Relaxed structures: CoNi2AgAl4

One point defect at a time was put into CoNi2AgAl4: Co vacancy; Ni-on-Ag antisite. The perfect cell has 32 atoms. Its lattice was held, and the atoms relaxed.

CoNi2AgAl4 (P4/mmm), spin-polarized, relaxed in r2SCAN+rVV10:
{"group": "P4/mmm", "cell": {"a": 5.868, "c": 2.939}, "sites": [["Ag", "1d", 0.5, 0.5, 0.5], ["Al", "4j", 0.2346, 0.2346, 0], ["Co", "1b", 0, 0, 0.5], ["Ni", "2e", 0, 0.5, 0.5]]}

A neutral Co vacancy in CoNi2AgAl4 (P4/mmm), 32-atom cell, spin-polarized, relaxed in r2SCAN:
{"group": "I4/mmm", "cell": {"a": 8.32, "c": 11.784}, "sites": [["Ag", "4c", 0, 0.5, 0], ["Ag", "4d", 0, 0.5, 0.25], ["Al", "16n", 0, 0.229, 0.3791], ["Al", "16n", 0, 0.2339, 0.1253], ["Co", "2a", 0, 0, 0], ["Co", "4e", 0, 0, 0.2497], ["Ni", "8f", 0.25, 0.25, 0.25], ["Ni", "8h", 0.2478, 0.2478, 0]]}

A neutral Co vacancy in CoNi2AgAl4 (P4/mmm), 32-atom cell, spin-polarized, relaxed in PBEsol:
{"group": "I4/mmm", "cell": {"a": 8.387, "c": 11.487}, "sites": [["Ag", "4c", 0, 0.5, 0], ["Ag", "4d", 0, 0.5, 0.25], ["Al", "16n", 0, 0.2273, 0.1223], ["Al", "16n", 0, 0.234, 0.3744], ["Co", "2b", 0, 0, 0.5], ["Co", "4e", 0, 0, 0.2543], ["Ni", "8f", 0.25, 0.25, 0.25], ["Ni", "8h", 0.2489, 0.2489, 0.5]]}

A neutral Co vacancy in CoNi2AgAl4 (P4/mmm), 32-atom cell, spin-polarized, relaxed in r2SCAN+rVV10:
{"group": "I4/mmm", "cell": {"a": 8.299, "c": 11.758}, "sites": [["Ag", "4c", 0, 0.5, 0], ["Ag", "4d", 0, 0.5, 0.25], ["Al", "16n", 0, 0.229, 0.3791], ["Al", "16n", 0, 0.2341, 0.1254], ["Co", "2a", 0, 0, 0], ["Co", "4e", 0, 0, 0.2496], ["Ni", "8f", 0.25, 0.25, 0.25], ["Ni", "8h", 0.2476, 0.2476, 0]]}

A neutral Ni-on-Ag antisite in CoNi2AgAl4 (P4/mmm), 32-atom cell, spin-polarized, relaxed in r2SCAN:
{"group": "I4/mmm", "cell": {"a": 8.32, "c": 11.784}, "sites": [["Ag", "2a", 0, 0, 0], ["Ag", "4e", 0, 0, 0.2501], ["Al", "16n", 0, 0.2571, 0.3795], ["Al", "16n", 0, 0.2673, 0.1256], ["Co", "4c", 0, 0.5, 0], ["Co", "4d", 0, 0.5, 0.25], ["Ni", "2b", 0, 0, 0.5], ["Ni", "8f", 0.25, 0.25, 0.25], ["Ni", "8h", 0.2494, 0.2494, 0.5]]}

A neutral Ni-on-Ag antisite in CoNi2AgAl4 (P4/mmm), 32-atom cell, spin-polarized, relaxed in PBEsol:
{"group": "I4/mmm", "cell": {"a": 8.387, "c": 11.487}, "sites": [["Ag", "2b", 0, 0, 0.5], ["Ag", "4e", 0, 0, 0.249], ["Al", "16n", 0, 0.2588, 0.1209], ["Al", "16n", 0, 0.2684, 0.3744], ["Co", "4c", 0, 0.5, 0], ["Co", "4d", 0, 0.5, 0.25], ["Ni", "2a", 0, 0, 0], ["Ni", "8f", 0.25, 0.25, 0.25], ["Ni", "8h", 0.2498, 0.2498, 0]]}

A neutral Ni-on-Ag antisite in CoNi2AgAl4 (P4/mmm), 32-atom cell, spin-polarized, relaxed in r2SCAN+rVV10:
{"group": "I4/mmm", "cell": {"a": 8.299, "c": 11.758}, "sites": [["Ag", "2a", 0, 0, 0], ["Ag", "4e", 0, 0, 0.2501], ["Al", "16n", 0, 0.257, 0.3795], ["Al", "16n", 0, 0.2671, 0.1256], ["Co", "4c", 0, 0.5, 0], ["Co", "4d", 0, 0.5, 0.25], ["Ni", "2b", 0, 0, 0.5], ["Ni", "8f", 0.25, 0.25, 0.25], ["Ni", "8h", 0.2495, 0.2495, 0.5]]}
